Computed properties of Ti3Fe (Pm-3n)

Ti3Fe was derived from V3Fe (Pm-3n) by replacing V by Ta, then replacing Ta by Ti.

Method
The geometry is from r2SCAN (our DFT code, 500 eV cutoff) under symmetry constraints. Values from the hybrid HSE06 (our DFT code), PBEsol (our DFT code) and the machine-learned potential MACE-MPA-0 follow a separate relaxation.

Computing times, on virtual CPUs of a shared AMD EPYC server
Method | k-points | One run
r2SCAN (our DFT code) | 8×8×8 | 32 s on 1 CPU
r2SCAN (GPAW) | 8×8×8 | not given
PBEsol (our DFT code) | 8×8×8 | 20 s on 1 CPU
r2SCAN-L (VASP) | 8×8×8 | not given
r2SCAN+rVV10 (our DFT code) | 8×8×8 | 28 s on 1 CPU
HSE06 (our DFT code) | 7×7×7 | 50 s on 6 CPUs
HISS (our DFT code) | 7×7×7 | 67 s on 6 CPUs
MACE-MPA-0 | n/a | under 1 s on 1 CPU
One run is the wall time to compute the 8-atom cell from scratch, at fixed geometry with those k-points, plus any analysis of its bands, orbitals and charges, which differs between methods.

The properties listed below are for a state with no moment on Fe. HSE06 tends to make a metal's bands too wide and its moments too large, so a GGA is often nearer to measurement. The density of states is a broadened average over interpolated bands, and can be 20% or more from the value at the Fermi level itself. A review of the runs doubts the formation energy from r2SCAN (our DFT code), r2SCAN+rVV10 (our DFT code), HSE06 (our DFT code) and HISS (our DFT code), as the cell's symmetry or starting geometry may have kept it from a lower structure.

Properties
Method | Formation energy (eV/atom) | Volume per atom (Å³) | Bulk modulus (GPa) | Density of states within 0.4 eV of E_F (states/eV per atom)
r2SCAN | 0.122 | 14.69 | n/a | 1.57
HSE06 | 0.440 | 14.53 | n/a | 1.18
PBEsol | −0.073 | 14.31 | n/a | 1.62
MACE-MPA-0 | −0.103 | 14.97 | 130 | n/a

It has no band gap in r2SCAN, and the states at the Fermi level are mainly Ti d. It has none in HSE06 or HISS either. The force field EAM disagrees on the volume per atom, giving 16.29 Å³.

Stability
At 0 K, MACE-MPA-0 finds no imaginary vibration in a supercell of 64 atoms. In r2SCAN it is unstable against its elements.

Structure
The crystal is cubic (Pm-3n). Its primitive cell in JSON:
{"lattice_angstrom": [[4.8986, 0.0, 0.0], [0.0, 4.8986, 0.0], [0.0, 0.0, 4.8986]], "species": ["Ti", "Ti", "Ti", "Ti", "Ti", "Ti", "Fe", "Fe"], "fractional": [[0.25, 0.0, 0.5], [0.75, 0.0, 0.5], [0.5, 0.75, 0.0], [0.5, 0.25, 0.0], [0.0, 0.5, 0.75], [0.0, 0.5, 0.25], [0.0, 0.0, 0.0], [0.5, 0.5, 0.5]]}